Trigonal Ti4CSb2N from first principles

The starting structure is a calculated one from the Open Quantum Materials Database.

How was it computed?
We optimised the atoms and lattice with plane-wave r2SCAN in our DFT code, keeping the symmetry. For comparison we relaxed it with PBEsol (our DFT code).

Computing times, on virtual CPUs of a shared AMD EPYC server
Method | k-points | One run
r2SCAN (our DFT code) | 13×13×3 | 40 s on 1 CPU
PBEsol (our DFT code) | 13×13×3 | 29 s on 1 CPU
mBEEF (VASP) | 13×13×3 | not given
r2SCAN+SOC (our DFT code) | 13×13×3 | 83 s on 1 CPU
HSE06 (our DFT code) | 11×11×3 | 32 s on 6 CPUs
HSEsol (our DFT code) | 11×11×3 | 31 s on 6 CPUs
One run is the wall time to compute the 8-atom cell from scratch, at fixed geometry with those k-points, plus any analysis of its bands, orbitals and charges, which differs between methods.

The formation energy's elemental references include diamond-cubic C. The resistivity is only the part that phonons cause in a perfect, ordered crystal, by the Boltzmann equation with harmonic phonons and no thermal expansion. In tests, half of 74 compounds measured 1.1 to 2 times r2SCAN's value, or 1.2 to 2.1 times PBEsol's, in part from their defects. A quarter measured more, carbides often several times as much, and a few about a third less than was computed. The mean over directions is the inverse of the mean conductivity, and is near a polycrystal's value.

Where are the atoms?
The crystal is trigonal (P-3m1). Its primitive cell in POSCAR format:
Ti4CSb2N
1.0
3.2512 0 0
-1.6256 2.8156 0
0 0 12.8574
C N Ti Sb
1 1 4 2
Direct
0 0 0
0 0 0.5
0.3333 0.6667 0.084
0.6667 0.3333 0.916
0.3333 0.6667 0.422
0.6667 0.3333 0.578
0.3333 0.6667 0.7463
0.6667 0.3333 0.2537

What does the calculation predict?
Property | Method and value
Formation energy (eV/atom) | r2SCAN gives −0.983, PBEsol gives −0.992
Volume per atom (Å³) | r2SCAN gives 14.71, PBEsol gives 14.35
Resistivity from phonons at 300 K (mean over directions), in μΩ cm | r2SCAN gives 23.5, PBEsol gives 20.1
Bulk modulus (GPa) | PBEsol gives 155

It has no band gap in r2SCAN, and the states at the Fermi level are mainly Ti d. It has none in HSE06 or HSEsol either.

What is known of its stability?
At 0 K, r2SCAN finds no imaginary vibration in a supercell of 400 atoms.